Relaxed structures: Ga2O3

Hydrostatic pressure was applied to Ga2O3. The atoms and the lattice relaxed at each pressure.

Ga2O3 (Ia-3), at 5 GPa, relaxed in PBE (VASP):
{"group": "Ia-3", "cell": {"a": 9.333}, "sites": [["Ga", "8b", 0.25, 0.25, 0.25], ["Ga", "24d", 0, 0.25, 0.4645], ["O", "48e", 0.1101, 0.1577, 0.6157]]}

Ga2O3 (Ia-3), at 10 GPa, relaxed in PBE (VASP):
{"group": "Ia-3", "cell": {"a": 9.261}, "sites": [["Ga", "8b", 0.25, 0.25, 0.25], ["Ga", "24d", 0, 0.25, 0.4647], ["O", "48e", 0.1093, 0.1576, 0.6165]]}

Ga2O3 (Ia-3), at 20 GPa, relaxed in PBE (VASP):
{"group": "Ia-3", "cell": {"a": 9.136}, "sites": [["Ga", "8b", 0.25, 0.25, 0.25], ["Ga", "24d", 0, 0.25, 0.4648], ["O", "48e", 0.108, 0.1575, 0.6175]]}
